Computed properties of InGa3AlAs5 (C2)

InGa3AlAs5 was modelled from InGa3AlAs5 (Imm2; itself made from GaAs by substitution) by rearranging the Ga and In atoms into a pattern of space group C2.

Method
The geometry is from PBEsol (VASP, 450 eV cutoff) under symmetry constraints. Single-point runs followed with the hybrid HSEsol (VASP).

Computing times, on virtual CPUs of a shared server
Method | k-points | One run
PBEsol (VASP) | 4×4×4 | not given
r2SCAN+D3(BJ) (GPAW) | 4×4×4 | 12 min on 8 CPUs
HSEsol (VASP) | 2×2×2 | not given
One run is the wall time to compute the 20-atom cell from scratch, at fixed geometry with those k-points, plus any analysis of its bands, orbitals and charges, which differs between methods.

Properties
Property | Method and value
Band gap (eV) | PBEsol gives 0.41, HSEsol gives 1.24
Formation energy (eV/atom) | PBEsol gives −0.302
Volume per atom (Å³) | PBEsol gives 23.78

In PBEsol the gap is direct in this ordered cell; the valence edge is mainly As p; the conduction edge is mainly As s and Ga s. The tight-binding model GFN1-xTB has no result, as it failed a test of convergence.

Stability
At 0 K, the machine-learned potential MACE-MPA-0 finds no imaginary vibration in a supercell of 80 atoms.

Structure
The crystal is monoclinic (C2). Its primitive cell in extended XYZ format, in Å:
20
Lattice="-4.0695 4.0712 0 -4.0693 -4.071 0 2.0346 2.0355 14.3563" pbc="T T T"
Al -2.035 2.036 8.629
Al -2.035 -2.036 8.67
Ga -2.035 2.036 2.872
Ga -2.035 -2.036 2.87
Ga 0 0 5.729
Ga 0 0 11.425
Ga -4.069 0 11.473
Ga -2.035 -2.035 14.356
In -4.069 0 5.796
In -2.035 2.036 14.314
As -4.068 2.098 4.262
As -4.071 -2.098 4.262
As -2.147 4.081 7.265
As -1.923 -0.01 7.265
As -4.047 2.01 10.048
As -0.022 2.062 10.048
As -2.046 4.172 12.838
As -2.024 -0.1 12.838
As -6.173 -0.002 1.481
As -1.965 0.002 1.481